Relaxed structures: La4BiSb

One point defect at a time was put into La4BiSb: Sb vacancy; Bi vacancy. The perfect cell has 30 atoms. Its lattice was held, and the atoms relaxed.

La4BiSb (I4mm), relaxed in PBE+D3(BJ) (CP2K):
{"group": "I4mm", "cell": {"a": 4.65, "c": 18.265}, "sites": [["Bi", "2a", 0, 0, 0.8616], ["La", "2a", 0, 0, 0.3183], ["La", "2a", 0, 0, 0.6778], ["La", "4b", 0, 0.5, 0.0021], ["Sb", "2a", 0, 0, 0.1381]]}

A neutral Sb vacancy in La4BiSb (I4mm), 30-atom cell, relaxed in PBE (Quantum ESPRESSO):
{"group": "I4", "cell": {"a": 10.49, "c": 18.395}, "sites": [["Bi", "2a", 0, 0, 0.5372], ["Bi", "8c", 0.0991, 0.701, 0.0384], ["La", "2a", 0, 0, 0.085], ["La", "2a", 0, 0, 0.723], ["La", "4b", 0, 0.5, 0.3971], ["La", "8c", 0.1001, 0.7004, 0.5809], ["La", "8c", 0.1006, 0.2025, 0.398], ["La", "8c", 0.1014, 0.1996, 0.8976], ["La", "8c", 0.1018, 0.6948, 0.2232], ["Sb", "8c", 0.1011, 0.6996, 0.7615]]}

A neutral Sb vacancy in La4BiSb (I4mm), 30-atom cell, relaxed in PBE+D3(BJ) (CP2K):
{"group": "I4", "cell": {"a": 10.397, "c": 18.265}, "sites": [["Bi", "2a", 0, 0, 0.5372], ["Bi", "8c", 0.0992, 0.7012, 0.0387], ["La", "2a", 0, 0, 0.0889], ["La", "2a", 0, 0, 0.7218], ["La", "4b", 0, 0.5, 0.3981], ["La", "8c", 0.0987, 0.2023, 0.3969], ["La", "8c", 0.0999, 0.7005, 0.5812], ["La", "8c", 0.1016, 0.6975, 0.2226], ["La", "8c", 0.1019, 0.1989, 0.898], ["Sb", "8c", 0.0996, 0.6995, 0.761]]}

A neutral Bi vacancy in La4BiSb (I4mm), 30-atom cell, relaxed in PBE (Quantum ESPRESSO):
{"group": "I4", "cell": {"a": 10.49, "c": 18.395}, "sites": [["Bi", "8c", 0.0995, 0.6991, 0.839], ["La", "2a", 0, 0, 0.52], ["La", "2a", 0, 0, 0.8815], ["La", "4b", 0, 0.5, 0.1977], ["La", "8c", 0.0993, 0.2027, 0.1979], ["La", "8c", 0.1001, 0.7005, 0.0234], ["La", "8c", 0.1006, 0.7005, 0.3807], ["La", "8c", 0.1015, 0.1993, 0.6976], ["Sb", "2a", 0, 0, 0.0633], ["Sb", "8c", 0.0992, 0.7003, 0.5618]]}

A neutral Bi vacancy in La4BiSb (I4mm), 30-atom cell, relaxed in PBE+D3(BJ) (CP2K):
{"group": "I4", "cell": {"a": 10.397, "c": 18.265}, "sites": [["Bi", "8c", 0.0978, 0.6986, 0.8394], ["La", "2a", 0, 0, 0.5165], ["La", "2a", 0, 0, 0.8821], ["La", "4b", 0, 0.5, 0.1972], ["La", "8c", 0.0969, 0.2021, 0.1994], ["La", "8c", 0.0999, 0.7008, 0.0226], ["La", "8c", 0.1005, 0.7033, 0.3809], ["La", "8c", 0.1027, 0.1985, 0.6977], ["Sb", "2a", 0, 0, 0.063], ["Sb", "8c", 0.0992, 0.7003, 0.5615]]}
